Relaxed structures: In14SnAs11Sb2

A second Sn atom was put on As sites at different distances from the first, in Sn-doped In7As6Sb. All runs used one cell of 28 atoms, in which the atoms and the lattice relaxed.

In14SnAs11Sb2 (P1), relaxed in r2SCAN:
28
Lattice="0.0004 -8.7 0.0019 -9.6223 -2.1746 0.001 4.0519 4.352 -9.9779" pbc="T T T"
In -0.417 -2.217 -8.962
In -0.415 2.218 -8.955
As -2.009 -4.348 -8.622
Sn -2.064 0 -8.608
In 2.94 0.002 -7.568
In 3.011 -4.348 -7.539
As 1.505 -2.202 -7.142
As 1.509 2.206 -7.127
In -2.846 -4.339 -6.113
In -2.862 -0.006 -5.984
Sb -4.591 -2.187 -5.658
Sb -4.55 -6.509 -5.628
In 0.568 -6.516 -4.619
In 0.572 -2.181 -4.646
As -0.934 -4.346 -4.278
As -0.893 -0.003 -4.24
In -5.658 -6.502 -3.044
In -5.636 -2.193 -3.042
As -7.123 -8.701 -2.771
As -7.17 -4.345 -2.776
In -2.064 -4.366 -1.849
In -2.014 0.017 -1.845
As -3.533 -6.549 -1.462
As -3.501 -2.151 -1.452
In -8.271 -4.355 -0.353
In -8.168 -8.696 -0.324
As -0.087 -8.675 -0.027
As -0.111 -4.376 -0.05

In14SnAs11Sb2 (P1), relaxed in PBEsol:
28
Lattice="0.0009 -8.6669 -0.0023 -9.5932 -2.1658 -0.0001 4.0394 4.3304 -9.932" pbc="T T T"
In -0.415 -2.216 -8.924
In -0.413 2.208 -8.911
As -2.003 -4.336 -8.589
Sn -2.059 -0.005 -8.577
In 3.005 -4.334 -7.507
In 2.93 -0.002 -7.534
As 1.502 -2.198 -7.112
As 1.506 2.194 -7.094
In -2.833 -4.324 -6.089
In -2.854 -0.009 -5.955
Sb -4.534 -6.486 -5.605
Sb -4.576 -2.182 -5.636
In 0.567 -6.492 -4.602
In 0.571 -2.178 -4.626
As -0.93 -4.331 -4.26
As -0.886 -0.007 -4.223
In -5.644 -6.477 -3.032
In -5.618 -2.182 -3.027
As -7.101 -8.668 -2.764
As -7.146 -4.326 -2.763
In -2.06 -4.352 -1.845
In -2.01 0.014 -1.838
As -3.523 -6.526 -1.461
As -3.49 -2.145 -1.445
In -8.256 -4.34 -0.355
In -8.142 -8.661 -0.326
As -0.113 -4.362 -0.052
As -0.086 -8.641 -0.033

In7SnAs5Sb (P1), close pair, relaxed in r2SCAN:
28
Lattice="-0.0041 -8.8831 -0.0027 -9.7755 -2.2254 0.1091 4.2316 4.44 -9.7817" pbc="T T T"
As 4.126 -4.318 -9.774
As 4.07 -0.128 -9.752
Sn -1.894 0.01 -8.752
In -0.325 2.31 -8.799
In -0.354 -2.309 -8.728
As -1.883 -4.449 -8.387
In 3.026 -4.384 -7.357
In 2.989 -0.042 -7.329
As 1.623 2.25 -7.003
As 1.542 -2.235 -6.849
In -2.987 -0.004 -6.065
In -2.846 -4.451 -5.932
Sb -4.557 -6.643 -5.498
Sb -4.557 -2.249 -5.505
In 0.618 -6.661 -4.546
In 0.514 -2.23 -4.356
As -0.915 0.027 -4.333
As -0.906 -4.482 -4.138
In -5.621 -6.768 -2.888
In -5.557 -2.134 -2.873
As -7.17 -8.907 -2.656
Sn -7.031 -4.433 -2.354
In -1.955 0.042 -1.889
In -2.122 -4.488 -1.773
As -3.473 -6.756 -1.361
As -3.374 -2.136 -1.393
In -8.225 -8.877 -0.222
In -8.762 -4.462 -0.054

In7SnAs5Sb (P1), close pair, relaxed in PBEsol:
28
Lattice="-0.0064 -8.8437 -0.0033 -9.7322 -2.2181 0.116 4.2214 4.4208 -9.7223" pbc="T T T"
As 4.105 -4.286 -9.717
As 4.054 -0.141 -9.69
In -0.344 -2.301 -8.658
Sn -1.874 0.01 -8.748
In -0.313 2.304 -8.741
As -1.866 -4.43 -8.325
In 3.014 -4.357 -7.308
In 2.98 -0.047 -7.276
As 1.629 2.239 -6.958
As 1.535 -2.223 -6.783
In -2.968 -0.002 -6.078
In -2.831 -4.431 -5.883
Sb -4.531 -6.617 -5.456
Sb -4.525 -2.233 -5.466
In 0.614 -6.639 -4.519
In 0.52 -2.219 -4.297
As -0.914 0.023 -4.335
As -0.893 -4.466 -4.104
In -5.603 -6.74 -2.864
In -5.521 -2.122 -2.847
As -7.137 -8.874 -2.636
Sn -6.99 -4.408 -2.305
In -1.942 0.045 -1.901
In -2.121 -4.476 -1.761
As -3.345 -2.127 -1.378
As -3.461 -6.732 -1.344
In -8.186 -8.842 -0.213
In -8.754 -4.445 -0.038

In7SnAs5Sb (P1), far pair, relaxed in r2SCAN:
28
Lattice="0.0064 -8.659 -0.0169 -9.7644 -2.1577 -0.0083 4.1044 4.3075 -10.0225" pbc="T T T"
As 4.002 -4.33 -10.028
As 4.013 -0.021 -10.015
In -0.42 2.192 -9.05
In -0.416 -2.23 -9.016
As -2.032 -4.354 -8.679
Sn -2.106 -0.016 -8.654
In 3.019 -4.357 -7.563
In 2.923 0.006 -7.595
As 1.502 -2.209 -7.18
As 1.457 2.186 -7.192
In -2.864 -4.324 -6.169
In -2.963 -0.051 -6.024
Sb -4.617 -6.477 -5.706
Sb -4.694 -2.235 -5.746
In 0.486 -6.505 -4.719
In 0.565 -2.176 -4.673
As -0.985 -4.319 -4.317
As -0.981 -0.034 -4.291
In -5.617 -6.399 -3.073
In -5.596 -2.243 -3.085
Sn -7.249 -8.668 -2.838
As -7.276 -4.319 -2.812
In -1.996 -4.348 -1.835
In -2.019 0.015 -1.845
As -3.523 -6.49 -1.461
As -3.495 -2.176 -1.474
In -8.373 -4.304 -0.359
In -8.31 -8.639 -0.268

In7SnAs5Sb (P1), far pair, relaxed in PBEsol:
28
Lattice="0.0011 -8.6495 -0.0313 -9.713 -2.1612 -0.0218 4.0747 4.2884 -9.9634" pbc="T T T"
As 3.976 -4.33 -9.989
As 3.984 -0.026 -9.966
In -0.433 -2.254 -8.976
In -0.432 2.171 -8.997
As -2.033 -4.37 -8.647
Sn -2.097 -0.036 -8.624
In 2.895 -0.002 -7.556
In 2.997 -4.357 -7.531
As 1.485 -2.217 -7.153
As 1.448 2.18 -7.151
In -2.856 -4.34 -6.145
In -2.96 -0.073 -6.002
Sb -4.602 -6.489 -5.69
Sb -4.679 -2.256 -5.729
In 0.471 -6.51 -4.705
In 0.56 -2.182 -4.655
As -0.98 -4.323 -4.301
As -0.981 -0.045 -4.28
In -5.606 -6.398 -3.064
In -5.574 -2.247 -3.074
Sn -7.211 -8.667 -2.848
As -7.235 -4.316 -2.819
In -1.995 -4.346 -1.835
In -2.01 0.011 -1.84
As -3.511 -6.488 -1.469
As -3.479 -2.175 -1.47
In -8.331 -4.299 -0.382
In -8.268 -8.623 -0.279
